Crystal record: Sr3TiV2O9 (P-3m1)

The starting structure is that of Ba3TiFe2O9 (P-3m1), with Fe replaced by V, and Ba replaced by Sr.

VASP relaxed the atoms and the lattice in PBE+U, with PBE PAW potentials (O, Ti_pv, V_pv, Sr_sv), a 520 eV cutoff, Gaussian smearing of 0.05 eV, U = 3.25 eV on V d and 5×5×2 k-points along the computed cell's own vectors. r2SCAN was run once at that geometry, with no U, from the same starting spins. The spins are collinear and spin–orbit coupling is left out, so no moment has an orbital part. An atom's moment is the part within a sphere round it, so the atoms' moments needn't add up to the cell's. In a test, such moments on V to Ni lay typically 0.2 to 0.4 μB from measured ordered moments. In a test, a search of spin orders like the one below ended with antiparallel spins for three in four known antiferromagnets, and with parallel ones for seven in eight ferromagnets.

Computing times, on virtual CPUs of a shared server
Method | k-points | Work | Runs | Total CPU time
PBE+U (VASP) | 5×5×2 | 1 cell of 30 atoms, relaxed | 14 | 12 h
r2SCAN (VASP) | 5×5×2 | 1 cell of 30 atoms, fixed geometry | 1 | 1.9 h
A total includes any relaxation, mostly from another method's geometry, and further runs for band edges, spin states, other properties or references, whose cells and meshes can differ.

A machine-learned potential finds that the relaxed structure, once disturbed, distorts and gains about 9 meV per atom or more. In a metal, r2SCAN tends to overstate moments. The PBE+U formation energy is against the pure elements, each relaxed by the same method but with no U on V. It includes the fitted corrections of Wang et al. (2021) that the Materials Project uses: −0.687 eV for each O and −1.700 eV for each V. In a test on known compounds, such values lay typically 0.05 eV per atom from measured enthalpies, and over 0.18 in one case of ten. It doesn't show whether the crystal is stable against other compounds.

The crystal is trigonal (P-3m1). Its 30-atom cell in JSON:
{"lattice_angstrom": [[5.6096, 0.0, 0.0], [-2.8048, 4.858, 0.0], [0.0, 0.0, 13.803]], "species": ["O", "O", "O", "O", "O", "O", "O", "O", "O", "O", "O", "O", "O", "O", "O", "O", "O", "O", "Ti", "Ti", "V", "V", "V", "V", "Sr", "Sr", "Sr", "Sr", "Sr", "Sr"], "fractional": [[0.6688, 0.8344, 0.413], [0.1656, 0.8344, 0.413], [0.1656, 0.3312, 0.413], [0.3312, 0.1656, 0.587], [0.8344, 0.1656, 0.587], [0.8344, 0.6688, 0.587], [0.325, 0.1625, 0.9216], [0.8375, 0.1625, 0.9216], [0.8375, 0.675, 0.9216], [0.675, 0.8375, 0.0784], [0.1625, 0.8375, 0.0784], [0.1625, 0.325, 0.0784], [0.0194, 0.5097, 0.242], [0.4903, 0.5097, 0.242], [0.4903, 0.9806, 0.242], [0.9806, 0.4903, 0.758], [0.5097, 0.4903, 0.758], [0.5097, 0.0194, 0.758], [0.6667, 0.3333, 0.6513], [0.3333, 0.6667, 0.3487], [0.3333, 0.6667, 0.1569], [0.6667, 0.3333, 0.8431], [0.0, 0.0, 0.5], [0.0, 0.0, 0.0], [0.6667, 0.3333, 0.3936], [0.3333, 0.6667, 0.6064], [0.3333, 0.6667, 0.9035], [0.6667, 0.3333, 0.0965], [0.0, 0.0, 0.2476], [0.0, 0.0, 0.7524]]}

Spin moments in μB, in the same order of atoms:
PBE+U: −0.01 −0.01 −0.01 −0.01 −0.01 −0.01 −0.02 −0.02 −0.02 −0.02 −0.02 −0.02 0.00 0.00 0.00 0.00 0.00 0.00 0.04 0.04 0.92 0.92 1.78 0.28 0.00 0.00 0.00 0.00 0.00 0.00
r2SCAN: −0.02 −0.02 −0.02 −0.02 −0.02 −0.02 −0.05 −0.05 −0.05 −0.05 −0.05 −0.05 0.00 0.00 0.00 0.00 0.00 0.00 0.11 0.11 0.78 0.78 1.62 0.76 0.00 0.00 0.00 0.00 0.00 0.00

Property | Method and value
Net spin moment of the 30-atom cell | PBE+U gives 4.00 μB, r2SCAN gives 4.00 μB
Formation energy | PBE+U gives −3.089 eV/atom
Volume | PBE+U gives 12.54 Å³ per atom

In PBE+U the state given has parallel spins, and no gap or one of under 0.1 eV. Its spins started with sizes of 0.6 μB on Ti and 3 μB on V. The crystal was first relaxed from a start with parallel spins, and two other patterns of signs were then tried at that geometry. The first state is the one given. The nearest other had antiparallel spins that cancel, and lay 1 meV per atom of V above it. So small a difference leaves the true order open. The relaxation kept the symmetry of the atoms and their starting spins. Any distortions of under 0.02 Å were then averaged out.